Relaxed structures: Ti3TaNb2GeSi2

The Ta and Nb atoms of Ti3TaNb2GeSi2 were arranged in different patterns on the sites that they share. All patterns used one cell of 18 atoms with 6 of these sites, and the atoms and the lattice relaxed.

Ti3TaNb2GeSi2 (Imm2), relaxed in PBEsol:
{"group": "Imm2", "cell": {"a": 7.043, "b": 11.792, "c": 6.797}, "sites": [["Ge", "2a", 0, 0, 0.2511], ["Ge", "2b", 0, 0.5, 0.7499], ["Nb", "2a", 0, 0, 0.8324], ["Nb", "2b", 0, 0.5, 0.3328], ["Nb", "4d", 0, 0.2088, 0.4585], ["Si", "8e", 0.2498, 0.167, 0.75], ["Ta", "4d", 0, 0.2921, 0.9578], ["Ti", "4c", 0.2493, 0.5, 0.009], ["Ti", "8e", 0.2499, 0.371, 0.6212]]}

Ti3TaNb2GeSi2 (Cm), relaxed in PBEsol:
{"group": "Cm", "cell": {"a": 13.596, "b": 7.043, "c": 6.805, "beta": 119.96}, "sites": [["Ge", "2a", 0.249, 0.5, 0.9989], ["Ge", "2a", 0.2497, 0, 0.9997], ["Nb", "2a", 0.0409, 0.5, 0.5819], ["Nb", "2a", 0.2495, 0.5, 0.4168], ["Nb", "2a", 0.4582, 0, 0.9994], ["Nb", "2a", 0.4583, 0.5, 0.9995], ["Si", "4b", 0.0829, 0.2497, 0.3332], ["Si", "4b", 0.416, 0.25, 0.6656], ["Ta", "2a", 0.0417, 0, 0.5838], ["Ta", "2a", 0.2496, 0, 0.4151], ["Ti", "4b", 0.1202, 0.2492, 0.9995], ["Ti", "4b", 0.2494, 0.2497, 0.7412], ["Ti", "4b", 0.3784, 0.25, 0.2574]]}

Ti3TaNb2GeSi2 (Ima2), relaxed in PBEsol:
{"group": "Ima2", "cell": {"a": 7.043, "b": 11.792, "c": 6.797}, "sites": [["Ge", "4b", 0.25, 0.5006, 0.4995], ["Nb", "4b", 0.25, 0.5001, 0.9174], ["Nb", "4b", 0.25, 0.7086, 0.2914], ["Si", "8c", 0.0004, 0.1669, 0.5], ["Ta", "4b", 0.25, 0.208, 0.7924], ["Ti", "4a", 0, 0, 0.7411], ["Ti", "8c", 0.0007, 0.129, 0.1287]]}
